Relaxed structures: PtNi6AgAl8

One point defect at a time was put into PtNi6AgAl8: Ni-on-Al antisite (8-fold site); Ni vacancy (site 1 of 3); Ni vacancy (site 3 of 3). The perfect cell has 32 atoms. Its lattice was held, and the atoms relaxed.

PtNi6AgAl8 (Cmmm), relaxed in r2SCAN:
{"group": "Cmmm", "cell": {"a": 5.801, "b": 24.29, "c": 2.859}, "sites": [["Ag", "2c", 0, 0.5, 0.5], ["Al", "8p", 0.2409, 0.0744, 0], ["Al", "8p", 0.2476, 0.3087, 0], ["Ni", "4j", 0, 0.1343, 0.5], ["Ni", "4j", 0, 0.25, 0.5], ["Ni", "4j", 0, 0.3693, 0.5], ["Pt", "2d", 0, 0, 0.5]]}

PtNi6AgAl8 (Cmmm), relaxed in PBEsol:
{"group": "Cmmm", "cell": {"a": 5.795, "b": 24.192, "c": 2.863}, "sites": [["Ag", "2c", 0, 0.5, 0.5], ["Al", "8p", 0.2418, 0.074, 0], ["Al", "8p", 0.2478, 0.3088, 0], ["Ni", "4j", 0, 0.1339, 0.5], ["Ni", "4j", 0, 0.2501, 0.5], ["Ni", "4j", 0, 0.3694, 0.5], ["Pt", "2d", 0, 0, 0.5]]}

A neutral Ni-on-Al antisite (8-fold site) in PtNi6AgAl8 (Cmmm), 32-atom cell, relaxed in r2SCAN:
32
Lattice="0 0 -5.7182 5.8015 0 0 2.9007 -12.1451 2.8591" pbc="T T T"
Ni 5.805 -6.05 -4.278
Ni 5.813 -3.298 -4.285
Ni 2.891 -3.163 -4.301
Ag 2.907 -0.03 -4.285
Al 4.304 -10.334 -2.859
Al 7.295 -10.336 -2.859
Al 7.238 -7.49 -2.859
Al 4.359 -7.43 -2.859
Al 1.507 -4.648 -2.859
Ni 4.309 -4.639 -2.859
Al 4.408 -1.894 -2.859
Al 1.385 -1.811 -2.859
Pt 2.9 -12.135 -1.428
Ni 5.795 -8.95 -1.435
Ni 2.905 -8.878 -1.433
Ni 2.897 -6.076 -1.417
Ni 5.805 -6.05 -1.44
Ni 5.813 -3.298 -1.434
Ni 2.891 -3.163 -1.417
Ag 2.907 -0.03 -1.433
Al 4.305 -10.339 0
Al 7.296 -10.331 0
Al 4.371 -7.487 0
Al 7.233 -7.473 0
Al 1.47 -4.653 0
Al 4.328 -4.647 0
Al 1.385 -1.83 0
Al 4.421 -1.819 0
Pt 2.9 -12.135 1.428
Ni 5.795 -8.95 1.435
Ni 2.905 -8.878 1.433
Ni 2.897 -6.076 1.417

A neutral Ni-on-Al antisite (8-fold site) in PtNi6AgAl8 (Cmmm), 32-atom cell, relaxed in PBEsol:
32
Lattice="0 0 -5.7257 5.7951 0 0 2.8975 -12.0959 2.8629" pbc="T T T"
Ni 5.798 -6.022 -4.282
Ni 5.807 -3.276 -4.29
Ni 2.887 -3.148 -4.31
Ag 2.904 -0.029 -4.29
Al 4.304 -10.304 -2.863
Al 7.282 -10.305 -2.863
Al 7.231 -7.462 -2.863
Al 4.353 -7.395 -2.863
Al 1.507 -4.626 -2.863
Ni 4.302 -4.617 -2.863
Al 4.398 -1.884 -2.863
Al 1.389 -1.793 -2.863
Pt 2.895 -12.088 -1.43
Ni 2.903 -8.851 -1.435
Ni 5.787 -8.917 -1.438
Ni 2.894 -6.052 -1.417
Ni 5.798 -6.022 -1.443
Ni 5.807 -3.276 -1.436
Ni 2.887 -3.148 -1.416
Ag 2.904 -0.029 -1.435
Al 4.306 -10.308 0
Al 7.283 -10.299 0
Al 4.366 -7.46 0
Al 7.224 -7.446 0
Al 1.467 -4.632 0
Al 4.325 -4.625 0
Al 1.387 -1.81 0
Al 4.411 -1.8 0
Pt 2.895 -12.088 1.43
Ni 2.903 -8.851 1.435
Ni 5.787 -8.917 1.438
Ni 2.894 -6.052 1.417

A neutral Ni vacancy (site 1 of 3) in PtNi6AgAl8 (Cmmm), 32-atom cell, relaxed in r2SCAN:
31
Lattice="0 0 -5.7182 5.8015 0 0 2.9007 -12.1451 2.8591" pbc="T T T"
Ni 2.901 -6.031 -4.289
Ni 2.901 -3.178 -4.289
Pt 5.801 -0.16 -4.289
Ag 2.901 -0.037 -4.289
Al 4.322 -10.34 -2.852
Al 7.281 -10.34 -2.852
Al 1.424 -4.611 -2.896
Al 4.377 -4.611 -2.896
Al 1.356 -1.862 -2.88
Al 4.446 -1.862 -2.88
Al 4.346 -7.481 -2.849
Al 7.257 -7.481 -2.849
Ni 2.901 -8.909 -1.43
Ni 5.801 -8.928 -1.43
Ni 2.901 -6.011 -1.43
Ni 5.801 -6.042 -1.43
Ni 5.801 -3.282 -1.43
Ni 2.901 -3.177 -1.43
Ag 2.901 -0.117 -1.43
Al 4.322 -10.34 -0.007
Al 7.281 -10.34 -0.007
Al 4.346 -7.481 -0.01
Al 7.257 -7.481 -0.01
Al 1.424 -4.611 0.036
Al 4.377 -4.611 0.036
Al 1.356 -1.862 0.021
Al 4.446 -1.862 0.021
Pt 2.901 -11.957 1.43
Ni 2.901 -8.882 1.43
Ni 5.801 -8.921 1.43
Ni 5.801 -6.122 1.43

A neutral Ni vacancy (site 1 of 3) in PtNi6AgAl8 (Cmmm), 32-atom cell, relaxed in PBEsol:
31
Lattice="0 0 -5.7257 5.7951 0 0 2.8975 -12.0959 2.8629" pbc="T T T"
Ni 2.898 -6.002 -4.294
Ni 2.898 -3.157 -4.294
Pt 5.795 -0.092 -4.294
Ag 2.898 -0.044 -4.294
Al 4.324 -10.315 -2.864
Al 7.266 -10.315 -2.864
Al 1.419 -4.585 -2.901
Al 4.376 -4.585 -2.901
Al 1.358 -1.837 -2.891
Al 4.437 -1.837 -2.891
Al 4.337 -7.455 -2.849
Al 7.253 -7.455 -2.849
Ni 2.898 -8.91 -1.431
Ni 5.795 -8.899 -1.431
Ni 2.898 -5.979 -1.431
Ni 5.795 -6.015 -1.431
Ni 2.898 -3.155 -1.431
Ni 5.795 -3.246 -1.431
Ag 2.898 -0.115 -1.431
Al 4.324 -10.315 0.001
Al 7.266 -10.315 0.001
Al 4.337 -7.455 -0.013
Al 7.253 -7.455 -0.013
Al 1.419 -4.585 0.038
Al 4.376 -4.585 0.038
Al 1.358 -1.837 0.028
Al 4.437 -1.837 0.028
Pt 2.898 -11.974 1.431
Ni 2.898 -8.856 1.431
Ni 5.795 -8.886 1.431
Ni 5.795 -6.102 1.431

A neutral Ni vacancy (site 3 of 3) in PtNi6AgAl8 (Cmmm), 32-atom cell, relaxed in r2SCAN:
31
Lattice="0 0 -5.7182 5.8015 0 0 2.9007 -12.1451 2.8591" pbc="T T T"
Ni 5.801 -6.03 -4.289
Ni 5.801 -3.327 -4.289
Ni 2.901 -3.196 -4.289
Al 4.337 -10.298 -2.911
Al 7.266 -10.298 -2.911
Al 4.397 -7.532 -2.888
Al 7.206 -7.532 -2.888
Al 1.384 -1.802 -2.893
Al 4.418 -1.802 -2.893
Al 1.481 -4.66 -2.842
Al 4.321 -4.66 -2.842
Ag 5.801 -12.128 -1.43
Pt 2.901 -11.873 -1.43
Ni 5.801 -8.965 -1.43
Ni 2.901 -8.906 -1.43
Ni 2.901 -6.141 -1.43
Ni 5.801 -6.104 -1.43
Ni 5.801 -3.267 -1.43
Ni 2.901 -3.107 -1.43
Pt 5.801 -0.184 -1.43
Al 4.397 -7.532 0.029
Al 7.206 -7.532 0.029
Al 1.481 -4.66 -0.017
Al 4.321 -4.66 -0.017
Al 1.384 -1.802 0.034
Al 4.418 -1.802 0.034
Al 4.337 -10.298 0.052
Al 7.266 -10.298 0.052
Ag 5.801 -12.137 1.43
Ni 2.901 -8.863 1.43
Ni 2.901 -6.102 1.43

A neutral Ni vacancy (site 3 of 3) in PtNi6AgAl8 (Cmmm), 32-atom cell, relaxed in PBEsol:
31
Lattice="0 0 -5.7257 5.7951 0 0 2.8975 -12.0959 2.8629" pbc="T T T"
Ni 5.795 -6.002 -4.294
Ni 5.795 -3.305 -4.294
Ni 2.898 -3.179 -4.294
Al 4.339 -10.269 -2.916
Al 7.251 -10.269 -2.916
Al 4.393 -7.506 -2.894
Al 7.197 -7.506 -2.894
Al 1.384 -1.78 -2.898
Al 4.411 -1.78 -2.898
Al 1.479 -4.638 -2.843
Al 4.316 -4.638 -2.843
Ag 5.795 -12.069 -1.431
Pt 2.898 -11.847 -1.431
Ni 2.898 -8.885 -1.431
Ni 5.795 -8.935 -1.431
Ni 2.898 -6.121 -1.431
Ni 5.795 -6.081 -1.431
Ni 5.795 -3.243 -1.431
Ni 2.898 -3.079 -1.431
Pt 5.795 -0.148 -1.431
Ag 2.898 -0.011 -1.431
Al 4.393 -7.506 0.031
Al 7.197 -7.506 0.031
Al 1.479 -4.638 -0.019
Al 4.316 -4.638 -0.019
Al 1.384 -1.78 0.035
Al 4.411 -1.78 0.035
Al 4.339 -10.269 0.053
Al 7.251 -10.269 0.053
Ni 2.898 -8.84 1.431
Ni 2.898 -6.078 1.431
